Fe2Co3Pt3 (P-4m2)

This crystal was built from Fe2Co3Cu3 (P-4m2; itself made from Ni3Fe by substitution) by replacing Cu by Pt.

Method
The geometry is from PBE (VASP, 500 eV cutoff) under symmetry constraints. Values from the machine-learned potential SevenNet-0 follow a separate relaxation.

Computing times, on virtual CPUs of a shared server
Method | k-points | One run
PBE (VASP) | 10×10×5 | 3.2 min on 4 CPUs
SevenNet-0 | n/a | under 1 s on 1 CPU
One run is the wall time to compute the 8-atom cell from scratch, at fixed geometry with those k-points, plus any analysis of its bands, orbitals and charges, which differs between methods.

The density of states is a broadened average over interpolated bands, and can be 20% or more from the value at the Fermi level itself. The spins were started parallel, and another order may lie lower.

Structure
data_Fe2Co3Pt3
_symmetry_space_group_name_H-M 'P-4m2'
_symmetry_Int_Tables_number 115
_cell_length_a 3.744
_cell_length_b 3.744
_cell_length_c 7.492
_cell_angle_alpha 90
_cell_angle_beta 90
_cell_angle_gamma 90
loop_
_atom_site_label
_atom_site_fract_x
_atom_site_fract_y
_atom_site_fract_z
Fe1 0 0 0
Fe2 0 0 0.5
Co1 0.5 0 0.2601
Co2 0.5 0.5 0.5
Pt1 0.5 0.5 0
Pt2 0 0.5 0.2609

Stability
At 0 K, SevenNet-0 finds no imaginary vibration in a supercell of 32 atoms.

Properties
Formation energy (eV/atom): PBE gives −0.134, SevenNet-0 gives −0.117
Spin moment per atom (μB): PBE gives 1.52
Volume per atom (Å³): PBE gives 13.13, SevenNet-0 gives 13.09
Bulk modulus (GPa): SevenNet-0 gives 188
Density of states at E_F (states/eV per atom): PBE gives 0.83

It has no band gap in PBE, and the states at the Fermi level are mainly Co d and Pt d.